Crystal record: HfTaW2Mo4 (P4/mmm)

HfTaW2Mo4 was modelled from TiTaW2Mo4 (P4/mmm; itself made from TiWMo2 by substitution) by replacing Ti by Hf.

r2SCAN: meta-GGA DFT (our DFT code), gave the structure
PBEsol: plane-wave DFT (our DFT code), relaxed for itself

Computing times, on virtual CPUs of a shared Intel Xeon server
Method | k-points | One run
r2SCAN (our DFT code) | 9×9×6 | 1.8 min on 1 CPU
PBEsol (our DFT code) | 9×9×6 | 77 s on 1 CPU
rSCAN (VASP) | 9×9×6 | not given
HSE06 (our DFT code) | 7×7×5 | 2.3 min on 6 CPUs
HISS (our DFT code) | 7×7×5 | 1.9 min on 6 CPUs
One run is the wall time to compute the 8-atom cell from scratch, at fixed geometry with those k-points, plus any analysis of its bands, orbitals and charges, which differs between methods.

The resistivity is only the part that phonons cause in a perfect, ordered crystal, by the Boltzmann equation with harmonic phonons and no thermal expansion. In tests, half of 74 compounds measured 1.1 to 2 times r2SCAN's value, or 1.2 to 2.1 times PBEsol's, in part from their defects. A quarter measured more, carbides often several times as much, and a few about a third less than was computed. Spin-orbit coupling is left out, and can matter with Hf or Ta or W: in tests with Ta, W, Re, Ir and Pt, leaving it out put the resistivity 4 to 36% low. The mean over directions is the inverse of the mean conductivity, and is near a polycrystal's value.

The crystal is tetragonal (P4/mmm). Its primitive cell in extended XYZ format, in Å:
8
Lattice="4.5263 0 0 0 4.5263 0 0 0 6.411" pbc="T T T"
Hf 2.263 2.263 0
Mo 2.263 0 1.625
Mo 2.263 0 4.786
Mo 0 2.263 4.786
Mo 0 2.263 1.625
Ta 0 0 3.206
W 0 0 0
W 2.263 2.263 3.206

Property | r2SCAN | PBEsol
Formation energy (eV/atom) | −0.091 | −0.102
Volume per atom (Å³) | 16.42 | 16.11
Resistivity from phonons at 300 K (mean over directions), in μΩ cm | 5.33 | 5.05
Bulk modulus (GPa) | n/a | 255

It has no band gap in r2SCAN. It has none in HSE06 or HISS either.

At 0 K, r2SCAN finds no imaginary vibration in a supercell of 144 atoms.